Relaxed structures: WSeTe

One point defect at a time was put into a sheet of WSeTe: W-on-Se antisite; Te vacancy. The perfect cell has 36 atoms. Its lattice was held, and the atoms relaxed.

A neutral W-on-Se antisite in a sheet of WSeTe, 36-atom cell, spin-polarized, relaxed in r2SCAN (VASP):
36
Lattice="10.3073 -5.9509 0 0 11.9019 0 0 0 16.5184" pbc="T T F"
Te 6.848 -3.951 6.486
Te 8.564 -0.98 6.486
Te 3.459 2 6.486
Te 6.872 1.984 6.513
Te 8.592 4.931 6.486
Te 1.743 4.971 6.486
Te 3.436 7.935 6.513
Te 1.716 10.882 6.486
Te 5.144 -0.986 6.574
Te 0 1.984 6.634
Te 5.163 4.965 6.574
Te 0 7.923 6.574
W 6.901 -2.001 8.388
W 1.829 0.927 8.382
W 5.165 1.038 8.387
W 8.544 0.978 8.387
W 6.906 3.935 8.387
W 3.406 3.95 8.388
W 0 4.096 8.382
W 1.763 6.929 8.387
W 8.478 6.878 8.382
W 5.143 6.989 8.387
W 3.401 9.886 8.387
W 0 9.952 8.388
W 0 1.984 9.798
Se 6.868 -3.957 10.027
Se 5.153 -0.991 9.961
Se 8.579 -0.994 10.027
Se 3.439 1.994 10.027
Se 6.872 1.984 10.024
Se 1.728 4.957 10.027
Se 5.155 4.96 9.961
Se 8.596 4.951 10.027
Se 0 7.933 9.961
Se 3.436 7.935 10.024
Se 1.711 10.902 10.027

A neutral W-on-Se antisite in a sheet of WSeTe, 36-atom cell, spin-polarized, relaxed in PBEsol (Quantum ESPRESSO) (doubtful):
36
Lattice="10.1551 -5.863 0 0 11.7261 0 0 0 16.5184" pbc="T T F"
Te 0 1.954 6.416
Te 5.078 -0.977 6.52
Te 8.455 -0.97 6.49
Te 3.395 1.958 6.49
Te 6.77 1.954 6.499
Te 1.7 4.893 6.49
Te 5.077 4.886 6.52
Te 8.461 4.876 6.49
Te 0 7.818 6.52
Te 3.385 7.817 6.499
Te 6.76 7.821 6.49
Te 1.695 10.739 6.49
W 8.495 -4.867 8.407
W 6.776 -1.958 8.389
W 1.661 0.996 8.407
W 5.099 0.977 8.397
W 8.452 0.995 8.397
W 0 3.872 8.407
W 3.379 3.905 8.389
W 6.759 3.891 8.397
W 5.056 6.84 8.397
W 1.703 6.859 8.397
W 0 9.778 8.389
W 3.396 9.754 8.397
Se 6.778 -3.91 10.015
Se 1.69 -0.97 10.015
Se 5.086 -0.982 10.008
Se 8.468 -0.983 10.015
W 0 1.954 9.955
Se 3.378 1.953 10.015
Se 6.77 1.954 10.034
Se 1.687 4.88 10.015
Se 5.069 4.881 10.008
Se 8.465 4.893 10.015
Se 0 7.827 10.008
Se 3.385 7.817 10.034

A neutral Te vacancy in a sheet of WSeTe, 36-atom cell, relaxed in r2SCAN (VASP):
35
Lattice="10.3073 -5.9509 0 0 11.9019 0 0 0 16.5184" pbc="T T F"
Te 6.998 -3.972 6.548
Te 8.657 -1.099 6.548
Te 5.176 -1.005 6.515
Te 1.659 -0.88 6.548
Te 3.309 1.979 6.548
Te 6.872 1.984 6.501
Te 1.65 4.852 6.548
Te 5.131 4.946 6.515
Te 8.648 5.071 6.548
Te 3.436 7.935 6.501
Te 0 7.961 6.515
W 8.766 -4.857 8.443
W 3.43 -1.969 8.351
W 6.901 -2.001 8.39
W 5.138 0.989 8.351
W 8.599 0.979 8.351
W 1.541 1.094 8.443
W 0 3.763 8.443
W 3.406 3.95 8.39
W 6.877 3.982 8.351
W 1.708 6.93 8.351
W 5.169 6.94 8.351
W 0 9.952 8.39
Se 6.872 1.984 9.947
Se 3.436 7.935 9.947
Se 5.153 -0.991 9.961
Se 8.633 -1.007 9.98
Se 1.726 -0.946 9.98
Se 3.401 1.953 9.98
Se 1.674 4.944 9.98
Se 5.154 4.96 9.961
Se 8.581 5.005 9.98
Se 0 7.934 9.961
Se 6.907 7.904 9.98
Se 0 1.984 10.224

A neutral Te vacancy in a sheet of WSeTe, 36-atom cell, relaxed in PBEsol (Quantum ESPRESSO):
35
Lattice="10.1551 -5.863 0 0 11.7261 0 0 0 16.5184" pbc="T T F"
Te 6.886 -3.915 6.528
Te 8.526 -1.075 6.528
Te 5.101 -0.991 6.498
Te 1.64 -0.873 6.528
Te 3.269 1.948 6.528
Te 6.77 1.954 6.477
Te 1.629 4.788 6.528
Te 5.054 4.872 6.498
Te 8.515 4.99 6.528
Te 0 7.845 6.498
Te 3.385 7.817 6.477
W 8.631 -4.788 8.441
W 6.799 -1.971 8.396
W 3.377 -1.947 8.357
W 5.067 0.98 8.357
W 8.465 0.967 8.357
W 1.524 1.075 8.441
W 0 3.714 8.441
W 3.356 3.892 8.396
W 6.778 3.916 8.357
W 1.69 6.83 8.357
W 5.088 6.843 8.357
W 0 9.805 8.396
Se 5.075 -0.976 9.974
Se 8.508 -0.99 9.992
Se 1.704 -0.932 9.992
Se 3.351 1.922 9.992
Se 6.77 1.954 9.969
Se 1.648 4.873 9.992
Se 5.08 4.887 9.974
Se 8.452 4.931 9.992
Se 0 7.815 9.974
Se 3.385 7.817 9.969
Se 6.804 7.785 9.992
Se 0 1.954 10.229
